MgTiNi2Bi2 (I-42d)

MgTiNi2Bi2 was built from MgZrNi2Bi2 (I-42d) by replacing Zr by Ti.

How was it computed?
The geometry is from HSE06 (VASP, 450 eV cutoff) under symmetry constraints. Single-point runs followed with the hybrid r2SCAN0 (VASP). Values from r2SCAN (VASP) and the machine-learned potential PET-OMat-S follow a separate relaxation.

Computing times, on virtual CPUs of a shared Intel Xeon server
Method | k-points | One run
HSE06 (VASP) | 3×3×3 | not given
r2SCAN (VASP) | 6×6×6 | not given
r2SCAN0 (VASP) | 3×3×3 | not given
PET-OMat-S | n/a | under 1 s on 1 CPU
PBEsol+DMFT (w2dynamics) | 6×6×6 | 14 min on 8 CPUs
One run is the wall time to compute the 12-atom cell from scratch, at fixed geometry with those k-points, plus any analysis of its bands, orbitals and charges, which differs between methods. Semilocal runs correct the energies, forces and stresses of HSE06 (VASP) for a coarse k-mesh, and a single run's time leaves them out. DMFT's k-points and times are for primitive cells, which can have fewer atoms, and one run covers its bands and all the iterations of its loop.

The properties listed below are for a state with no moment on Ni. Spin-orbit coupling is left out of the properties listed below, though the crystal holds Bi. r2SCAN0 is a global hybrid on r2SCAN. r2SCAN0 typically makes a semiconductor's gap 0.7 eV too wide. The HSE06 k-mesh is coarse, which can put its gap about 0.05 eV off.

Where are the atoms?
The crystal is tetragonal, I-42d (No. 122), with a = 6.072 Å, c = 12.193 Å. Its sites are Mg 4a (0, 0, 0); Ni 8d (1/4, 0.229, 0.3750); Ti 4b (0, 0, 1/2); Bi 8c (0, 0, 0.2460).

What does the calculation predict?
Band gap (eV): HSE06 gives 0.45, r2SCAN gives 0.36, r2SCAN0 gives 1.12
Formation energy (eV/atom): HSE06 gives −0.397, r2SCAN gives −0.332, PET-OMat-S gives −0.252
Volume per atom (Å³): HSE06 gives 18.73, r2SCAN gives 18.97, PET-OMat-S gives 19.40
Bulk modulus (GPa): PET-OMat-S gives 87
Harmonic-mean electron mass (m_e): r2SCAN gives 0.734
Harmonic-mean hole mass (m_e): r2SCAN gives 0.55

In HSE06 the gap is nearly direct; the valence edge is mainly Ti d. Dynamical mean-field theory (PBEsol+DMFT in w2dynamics; U = 8.5 eV and J = 0.93 eV on Ni d; U = 3.7 eV and J = 0.57 eV on Ti d) describes the paramagnet at 600 K. Such results depend on U and J, and a gap is typically 0.6 eV off. The paramagnet is an insulator, whose states are 62% Ni and Ti d just below the gap and 82% just above. It has a gap of about 0.2 eV and no large unscreened d moment.

What is known of its stability?
At 0 K, PET-OMat-S finds no imaginary vibration at the zone centre.